Crystal record: CsCu4P3 (R-3m)

This crystal was built from KZn4P3 (R-3m) by replacing Zn by Cu, then replacing K by Cs.

Method
Structure relaxed by r2SCAN in our DFT code. Relaxed separately: the hybrid HSE06 (our DFT code) and PBEsol (our DFT code).

Computing times, on virtual CPUs of a shared AMD EPYC server
Method | k-points | One run
r2SCAN (our DFT code) | 10×10×10 | 96 s on 1 CPU
PBEsol (our DFT code) | 10×10×10 | 72 s on 1 CPU
r2SCAN+D3(BJ)-ATM (our DFT code) | 10×10×10 | 59 s on 1 CPU
SCAN+rVV10 (VASP) | 10×10×10 | not given
HSE03 (our DFT code) | 8×8×8 | 56 s on 12 CPUs
HSE06 (our DFT code) | 8×8×8 | 62 s on 12 CPUs
One run is the wall time to compute the 8-atom cell from scratch, at fixed geometry with those k-points, plus any analysis of its bands, orbitals and charges, which differs between methods.

The formation energy's elemental references include orthorhombic P. HSE06 tends to make a metal's bands too wide and its moments too large, so a GGA is often nearer to measurement. The density of states is a broadened average over interpolated bands, and can be 20% or more from the value at the Fermi level itself.

Structure
The crystal is trigonal (R-3m). Its primitive cell in JSON:
{"lattice_angstrom": [[-3.844, 0.0, 0.0], [1.922, -3.329, 0.0], [1.922, 1.1097, 11.5834]], "species": ["P", "P", "P", "Cs", "Cu", "Cu", "Cu", "Cu"], "fractional": [[0.0, 0.5, 0.5], [0.509, 0.2545, 0.7635], [0.491, 0.7455, 0.2365], [0.0, 0.0, 0.0], [0.3799, 0.1899, 0.5698], [0.6201, 0.8101, 0.4302], [0.8592, 0.4296, 0.2888], [0.1408, 0.5704, 0.7112]]}

Properties
Formation energy (eV/atom): r2SCAN gives −0.153, HSE06 gives −0.038, PBEsol gives −0.125
Volume per atom (Å³): r2SCAN gives 18.53, HSE06 gives 18.80, PBEsol gives 17.94
Bulk modulus (GPa): PBEsol gives 70
Density of states at E_F (states/eV per atom): r2SCAN gives 0.45, HSE06 gives 0.38, PBEsol gives 0.45
Shear modulus (GPa): PBEsol gives 29
Debye temperature from elasticity (K): PBEsol gives 293

It has no band gap in r2SCAN, and the states at the Fermi level are mainly P p and Cu d. It has none in HSE03 or HSE06 either.

Stability
At 0 K, r2SCAN finds no imaginary vibration at the zone centre.